Relaxed structures: Hf2CN

In Hf2CN, one Hf atom in 16 (next to 2 C and 4 N) was replaced by Ti, Mo or Ta. All runs used one cell of 32 atoms, in which the atoms and the lattice relaxed.

Hf2CN (P-1), relaxed in PBEsol (VASP):
{"group": "P-1", "cell": {"a": 3.22, "b": 5.567, "c": 5.573, "alpha": 80.46, "beta": 73.21, "gamma": 89.98}, "sites": [["C", "2i", 0.3744, 0.6269, 0.2512], ["Hf", "1c", 0, 0.5, 0], ["Hf", "1d", 0.5, 0, 0], ["Hf", "2i", 0.2494, 0.2519, 0.5012], ["N", "2i", 0.1238, 0.877, 0.7525]]}

Ti substituting for Hf (next to 2 C and 4 N) in Hf2CN (P-1), 1 in 16, relaxed in r2SCAN (our DFT code):
{"group": "P-1", "cell": {"a": 7.218, "b": 7.232, "c": 8.55, "alpha": 65.01, "beta": 75.44, "gamma": 72.59}, "sites": [["C", "2i", 0.0305, 0.7205, 0.8419], ["C", "2i", 0.2191, 0.0294, 0.9078], ["C", "2i", 0.2767, 0.4707, 0.5912], ["C", "2i", 0.4694, 0.7792, 0.6578], ["Hf", "1d", 0.5, 0, 0], ["Hf", "2i", 0.0611, 0.9369, 0.188], ["Hf", "2i", 0.1238, 0.3753, 0.8731], ["Hf", "2i", 0.1868, 0.8076, 0.5635], ["Hf", "2i", 0.2473, 0.252, 0.2526], ["Hf", "2i", 0.3121, 0.6903, 0.9343], ["Hf", "2i", 0.3724, 0.1271, 0.6235], ["Hf", "2i", 0.4362, 0.5594, 0.3163], ["N", "2i", 0.0933, 0.1601, 0.5293], ["N", "2i", 0.1567, 0.5908, 0.2217], ["N", "2i", 0.3435, 0.9087, 0.2789], ["N", "2i", 0.4064, 0.3407, 0.971], ["Ti", "1g", 0, 0.5, 0.5]]}

Ti substituting for Hf (next to 2 C and 4 N) in Hf2CN (P-1), 1 in 16, relaxed in PBEsol (VASP):
{"group": "P-1", "cell": {"a": 7.164, "b": 7.178, "c": 8.485, "alpha": 65.0, "beta": 89.88, "gamma": 72.58}, "sites": [["C", "2i", 0.0309, 0.0629, 0.6577], ["C", "2i", 0.2237, 0.438, 0.5911], ["C", "2i", 0.2811, 0.5628, 0.9077], ["C", "2i", 0.4695, 0.9374, 0.8421], ["Hf", "1c", 0, 0.5, 0], ["Hf", "2i", 0.0633, 0.6242, 0.3152], ["Hf", "2i", 0.1275, 0.7494, 0.6238], ["Hf", "2i", 0.1879, 0.8753, 0.9357], ["Hf", "2i", 0.2522, 0.996, 0.2523], ["Hf", "2i", 0.3135, 0.1279, 0.5627], ["Hf", "2i", 0.3763, 0.2513, 0.8734], ["Hf", "2i", 0.4385, 0.3754, 0.1888], ["N", "2i", 0.0939, 0.1883, 0.9706], ["N", "2i", 0.1562, 0.3123, 0.2793], ["N", "2i", 0.3437, 0.687, 0.2221], ["N", "2i", 0.4066, 0.8101, 0.5295], ["Ti", "1h", 0.5, 0.5, 0.5]]}

Mo substituting for Hf (next to 2 C and 4 N) in Hf2CN (P-1), 1 in 16, relaxed in r2SCAN (our DFT code):
{"group": "P-1", "cell": {"a": 7.216, "b": 7.233, "c": 8.553, "alpha": 65.1, "beta": 75.52, "gamma": 72.68}, "sites": [["C", "2i", 0.0301, 0.7204, 0.8412], ["C", "2i", 0.2185, 0.0293, 0.9078], ["C", "2i", 0.283, 0.4688, 0.5946], ["C", "2i", 0.4702, 0.7793, 0.658], ["Hf", "1d", 0.5, 0, 0], ["Hf", "2i", 0.0603, 0.9342, 0.19], ["Hf", "2i", 0.124, 0.3745, 0.8725], ["Hf", "2i", 0.1862, 0.8038, 0.5627], ["Hf", "2i", 0.2443, 0.2543, 0.2548], ["Hf", "2i", 0.3132, 0.6906, 0.933], ["Hf", "2i", 0.3707, 0.1286, 0.6224], ["Hf", "2i", 0.4361, 0.5591, 0.3181], ["Mo", "1g", 0, 0.5, 0.5], ["N", "2i", 0.0969, 0.1493, 0.5303], ["N", "2i", 0.162, 0.5932, 0.2138], ["N", "2i", 0.3426, 0.9094, 0.2787], ["N", "2i", 0.4058, 0.3395, 0.9724]]}

Mo substituting for Hf (next to 2 C and 4 N) in Hf2CN (P-1), 1 in 16, relaxed in PBEsol (VASP):
{"group": "P-1", "cell": {"a": 7.163, "b": 7.178, "c": 8.485, "alpha": 65.03, "beta": 75.52, "gamma": 72.65}, "sites": [["C", "2i", 0.0302, 0.7204, 0.8416], ["C", "2i", 0.2184, 0.0295, 0.9077], ["C", "2i", 0.281, 0.4697, 0.5936], ["C", "2i", 0.4696, 0.7795, 0.658], ["Hf", "1d", 0.5, 0, 0], ["Hf", "2i", 0.0609, 0.9337, 0.1903], ["Hf", "2i", 0.1237, 0.3747, 0.8729], ["Hf", "2i", 0.1862, 0.8064, 0.5623], ["Hf", "2i", 0.2456, 0.2534, 0.254], ["Hf", "2i", 0.3129, 0.6892, 0.9348], ["Hf", "2i", 0.3712, 0.128, 0.6229], ["Hf", "2i", 0.4373, 0.5603, 0.3167], ["Mo", "1g", 0, 0.5, 0.5], ["N", "2i", 0.0961, 0.152, 0.5302], ["N", "2i", 0.1606, 0.5926, 0.2163], ["N", "2i", 0.3432, 0.9092, 0.2791], ["N", "2i", 0.4056, 0.34, 0.9718]]}

Ta substituting for Hf (next to 2 C and 4 N) in Hf2CN (P-1), 1 in 16, relaxed in r2SCAN (our DFT code):
{"group": "P-1", "cell": {"a": 7.229, "b": 7.236, "c": 8.554, "alpha": 65.05, "beta": 89.95, "gamma": 72.56}, "sites": [["C", "2i", 0.0308, 0.0624, 0.6583], ["C", "2i", 0.2229, 0.4373, 0.5915], ["C", "2i", 0.281, 0.5627, 0.9077], ["C", "2i", 0.4697, 0.9374, 0.8421], ["Hf", "1c", 0, 0.5, 0], ["Hf", "2i", 0.0611, 0.6244, 0.3163], ["Hf", "2i", 0.1265, 0.7496, 0.6242], ["Hf", "2i", 0.1886, 0.8742, 0.9358], ["Hf", "2i", 0.2517, 0.9963, 0.252], ["Hf", "2i", 0.3128, 0.1261, 0.5643], ["Hf", "2i", 0.3755, 0.2507, 0.8744], ["Hf", "2i", 0.4388, 0.3752, 0.1874], ["N", "2i", 0.0936, 0.1886, 0.9709], ["N", "2i", 0.1563, 0.3126, 0.2785], ["N", "2i", 0.3432, 0.6873, 0.2217], ["N", "2i", 0.4064, 0.8109, 0.5294], ["Ta", "1h", 0.5, 0.5, 0.5]]}

Ta substituting for Hf (next to 2 C and 4 N) in Hf2CN (P-1), 1 in 16, relaxed in PBEsol (VASP):
{"group": "P-1", "cell": {"a": 7.177, "b": 7.184, "c": 8.486, "alpha": 65.06, "beta": 89.92, "gamma": 72.55}, "sites": [["C", "2i", 0.031, 0.0624, 0.6581], ["C", "2i", 0.2227, 0.4373, 0.5915], ["C", "2i", 0.2811, 0.5627, 0.9075], ["C", "2i", 0.4696, 0.9373, 0.8422], ["Hf", "1c", 0, 0.5, 0], ["Hf", "2i", 0.061, 0.6245, 0.315], ["Hf", "2i", 0.1263, 0.7497, 0.6245], ["Hf", "2i", 0.1885, 0.8741, 0.9371], ["Hf", "2i", 0.2512, 0.9971, 0.2516], ["Hf", "2i", 0.313, 0.1253, 0.5635], ["Hf", "2i", 0.3755, 0.2504, 0.8746], ["Hf", "2i", 0.4383, 0.3753, 0.188], ["N", "2i", 0.0939, 0.1886, 0.9705], ["N", "2i", 0.1561, 0.3124, 0.279], ["N", "2i", 0.3436, 0.6871, 0.2218], ["N", "2i", 0.4062, 0.8106, 0.5296], ["Ta", "1h", 0.5, 0.5, 0.5]]}
